Relaxed structures: AlTaO4

In AlTaO4, one Ta atom in 6 was replaced by Zr or Nb. All runs used one cell of 36 atoms, in which the atoms and the lattice relaxed.

Zr substituting for Ta in AlTaO4 (I41md), 1 in 6, relaxed in r2SCAN (VASP):
36
Lattice="0 6.4638 0 6.5161 0 0 -3.2581 3.2319 -8.9282" pbc="T T T"
Zr 0 3.232 -8.874
O -1.296 6.464 -8.903
O 1.296 6.464 -8.903
Al 3.258 6.464 -8.924
O 3.258 5.221 -7.502
O 3.258 7.706 -7.502
Ta 3.258 3.232 -7.395
Al 0 6.464 -7.403
O 0 4.56 -7.318
O 0 8.367 -7.318
Al 0 3.232 -5.951
O -1.274 6.464 -5.986
O 1.274 6.464 -5.986
O -1.964 3.232 -5.927
O 1.964 3.232 -5.927
Ta 3.258 6.464 -5.886
O 0 1.979 -4.515
Al 3.258 3.232 -4.465
O 0 4.485 -4.515
O 3.258 5.169 -4.454
O 3.258 7.759 -4.454
Ta 0 6.464 -4.381
O 1.982 3.232 -3.056
O 4.534 3.232 -3.056
O 1.296 6.464 -2.955
Al 3.258 6.464 -2.984
O 5.22 6.464 -2.955
Ta 0 3.232 -2.91
O 3.258 1.289 -1.649
O 3.258 5.175 -1.649
O 0 1.945 -1.461
O 0 4.518 -1.461
Al 0 6.464 -1.468
Ta 3.258 3.232 -1.427
O 1.216 6.464 -0.059
O 5.3 6.464 -0.059

Zr substituting for Ta in AlTaO4 (I41md), 1 in 6, relaxed in PBEsol (VASP):
36
Lattice="0 6.4663 0 6.5175 0 0 -3.2588 3.2332 -8.923" pbc="T T T"
Zr 0 3.233 -8.867
O -1.301 6.466 -8.902
O 1.301 6.466 -8.902
Al 3.259 6.466 -8.919
O 3.259 5.222 -7.493
O 3.259 7.71 -7.493
Ta 3.259 3.233 -7.388
Al 0 6.466 -7.401
O 0 4.563 -7.321
O 0 8.369 -7.321
O -1.275 6.466 -5.978
O 1.275 6.466 -5.978
O -1.961 3.233 -5.927
Al 0 3.233 -5.95
O 1.961 3.233 -5.927
Ta 3.259 6.466 -5.882
O 0 1.978 -4.509
Al 3.259 3.233 -4.462
O 0 4.488 -4.509
O 3.259 5.167 -4.455
O 3.259 7.766 -4.455
Ta 0 6.466 -4.379
O 1.981 3.233 -3.049
O 4.536 3.233 -3.049
O 1.3 6.466 -2.957
Al 3.259 6.466 -2.982
O 5.218 6.466 -2.957
Ta 0 3.233 -2.908
O 3.259 1.29 -1.643
O 3.259 5.176 -1.643
O 0 1.943 -1.464
O 0 4.524 -1.464
Al 0 6.466 -1.468
Ta 3.259 3.233 -1.424
O 1.219 6.466 -0.054
O 5.299 6.466 -0.054

Nb substituting for Ta in AlTaO4 (I41md), 1 in 6, relaxed in r2SCAN (VASP):
36
Lattice="0 6.4704 0 6.4683 0 0 -3.2342 3.2352 -8.8789" pbc="T T T"
O -1.293 6.47 -8.853
O 1.293 6.47 -8.853
Al 3.234 6.47 -8.867
Nb 0 3.235 -8.796
O 3.234 5.216 -7.463
O 3.234 7.725 -7.463
O 0 4.525 -7.378
Al 0 6.47 -7.391
O 0 8.415 -7.378
Ta 3.234 3.235 -7.331
O -1.253 6.47 -5.986
O 1.253 6.47 -5.986
O -1.94 3.235 -5.899
Al 0 3.235 -5.904
O 1.94 3.235 -5.899
Ta 3.234 6.47 -5.845
O 0 1.98 -4.504
O 0 4.49 -4.504
Al 3.234 3.235 -4.43
O 3.234 5.177 -4.418
Ta 0 6.47 -4.367
O 3.234 7.764 -4.418
O 1.979 3.235 -3.025
O 4.489 3.235 -3.025
Ta 0 3.235 -2.886
O 1.293 6.47 -2.938
Al 3.234 6.47 -2.943
O 5.176 6.47 -2.938
O 3.234 1.256 -1.545
O 0 1.942 -1.456
O 0 4.529 -1.456
O 3.234 5.214 -1.545
Al 0 6.47 -1.471
Ta 3.234 3.235 -1.407
O 1.254 6.47 -0.065
O 5.214 6.47 -0.065

Nb substituting for Ta in AlTaO4 (I41md), 1 in 6, relaxed in PBEsol (VASP):
36
Lattice="0 6.4744 0 6.4717 0 0 -3.2359 3.2372 -8.8724" pbc="T T T"
O -1.297 6.474 -8.851
O 1.297 6.474 -8.851
Al 3.236 6.474 -8.861
Nb 0 3.237 -8.791
O 3.236 5.218 -7.452
O 3.236 7.731 -7.452
O 0 4.532 -7.38
Al 0 6.474 -7.387
O 0 8.417 -7.38
Ta 3.236 3.237 -7.327
O -1.254 6.474 -5.977
O 1.254 6.474 -5.977
O -1.937 3.237 -5.899
Al 0 3.237 -5.902
O 1.937 3.237 -5.899
Ta 3.236 6.474 -5.841
O 0 1.981 -4.496
O 0 4.494 -4.496
Al 3.236 3.237 -4.428
O 3.236 5.176 -4.418
Ta 0 6.474 -4.364
O 3.236 7.773 -4.418
O 1.98 3.237 -3.018
O 4.492 3.237 -3.018
Ta 0 3.237 -2.884
O 1.297 6.474 -2.939
Al 3.236 6.474 -2.94
O 5.174 6.474 -2.939
O 3.236 1.256 -1.536
O 0 1.939 -1.46
O 0 4.535 -1.46
O 3.236 5.218 -1.536
Al 0 6.474 -1.469
Ta 3.236 3.237 -1.407
O 1.257 6.474 -0.06
O 5.215 6.474 -0.06
